Tetragonal Hf2SiAsTe2 from first principles

The starting structure is a calculated one, made by putting other elements into a structure from the Materials Project or the Crystallography Open Database and relaxing it with the learned potential PET-OMat.

Method
Structure relaxed by r2SCAN+D3(BJ) in our DFT code. Relaxed separately: rVV10 (VASP) and LDA (our DFT code).

Computing times, on virtual CPUs of a shared AMD EPYC server
Method | k-points | One run
r2SCAN+D3(BJ) (our DFT code) | 9×9×4 | 78 s on 1 CPU
r2SCAN+D3(BJ) (VASP) | 9×9×4 | not given
rVV10 (VASP) | 9×9×4 | not given
LDA (our DFT code) | 9×9×4 | 31 s on 1 CPU
MVS (VASP) | 9×9×4 | not given
r2SCAN (VASP) | 9×9×4 | not given
HSE06+D3(BJ) (our DFT code) | 9×9×4 | 95 s on 6 CPUs
One run is the wall time to compute the 6-atom cell from scratch, at fixed geometry with those k-points, plus any analysis of its bands, orbitals and charges, which differs between methods.

The density of states is a broadened average over interpolated bands, and can be 20% or more from the value at the Fermi level itself.

Structure
The crystal is tetragonal (P-4m2). Its primitive cell in extended XYZ format, in Å:
6
Lattice="3.6993 0 0 0 3.6993 0 0 0 10.0021" pbc="T T T"
Si 0 0 0
As 1.85 1.85 0
Te 0 1.85 6.583
Te 1.85 0 3.419
Hf 0 1.85 2.04
Hf 1.85 0 7.962

Properties
Property | Method and value
Formation energy (eV/atom) | r2SCAN+D3(BJ) gives −0.858, rVV10 gives −0.627, LDA gives −0.798
Volume per atom (Å³) | r2SCAN+D3(BJ) gives 22.81, rVV10 gives 24.00, LDA gives 21.57
Bulk modulus (GPa) | rVV10 gives 48, LDA gives 55
Density of states at E_F (states/eV per atom) | r2SCAN+D3(BJ) gives 0.21, rVV10 gives 0.24, LDA gives 0.24
Shear modulus (GPa) | rVV10 gives 32, LDA gives 40
Highest phonon at Γ (cm⁻¹) | rVV10 gives 321, LDA gives 337

It has no band gap in r2SCAN+D3(BJ), and the states at the Fermi level are mainly Hf d. It has none in HSE06+D3(BJ) either.

Stability
At 0 K, rVV10 finds no imaginary vibration at the zone centre.